Monoclinic NaAgAsCl6 from first principles

NaAgAsCl6 was built from KAgBiCl6 (C2) by replacing Bi by As, then replacing K by Na.

Structure relaxed by r2SCAN in our DFT code. Relaxed separately: PBEsol (our DFT code) and the machine-learned potential SevenNet-l3i5.

Computing times, on virtual CPUs of a shared AMD EPYC server
Method | k-points | One run
r2SCAN (our DFT code) | 5×5×5 | 90 s on 1 CPU
PBEsol (our DFT code) | 5×5×5 | 41 s on 1 CPU
r2SCAN+SOC (our DFT code) | 5×5×5 | 70 s on 2 CPUs
SevenNet-l3i5 | n/a | under 1 s on 1 CPU
One run is the wall time to compute the 9-atom cell from scratch, at fixed geometry with those k-points, plus any analysis of its bands, orbitals and charges, which differs between methods.

A machine-learned potential finds that this structure, once disturbed, distorts and gains at least 6 meV per atom. The density of states is a broadened average over interpolated bands, and can be 20% or more from the value at the Fermi level itself. A review of the runs doubts the density of states, as the average over energy may be far from the value at the Fermi level itself, and can even change the other way.

data_NaAgAsCl6
_symmetry_space_group_name_H-M 'C2'
_symmetry_Int_Tables_number 5
_cell_length_a 6.912
_cell_length_b 11.136
_cell_length_c 6.038
_cell_angle_alpha 90
_cell_angle_beta 95.49
_cell_angle_gamma 90
loop_
_atom_site_label
_atom_site_fract_x
_atom_site_fract_y
_atom_site_fract_z
Cl1 0.1429 0.4822 0.7588
Cl2 0.3495 0.3092 0.2556
Cl3 0.1954 0.1684 0.7106
Na1 0 0.0005 0
Ag1 0 0.3276 0.5
As1 0 0.6728 0.5

Property | r2SCAN | PBEsol | SevenNet-l3i5
Formation energy (eV/atom) | −0.940 | −0.835 | −0.847
Volume per atom (Å³) | 25.70 | 25.21 | 26.57
Bulk modulus (GPa) | n/a | 16 | n/a
Density of states at E_F (states/eV per atom) | 0.55 | 0.56 | n/a
Shear modulus (GPa) | n/a | 6 | n/a

It has no band gap in r2SCAN, and the states at the Fermi level are mainly Cl p and Ag d. The hybrid HSE06 in our DFT code has no result, as its relaxation didn't settle in 14 steps. The hybrid HSE06 in the program VASP has no result, as it failed a test of convergence.

At 0 K, r2SCAN finds no imaginary vibration at the zone centre, though SevenNet-l3i5 finds almost no stiffness against one strain.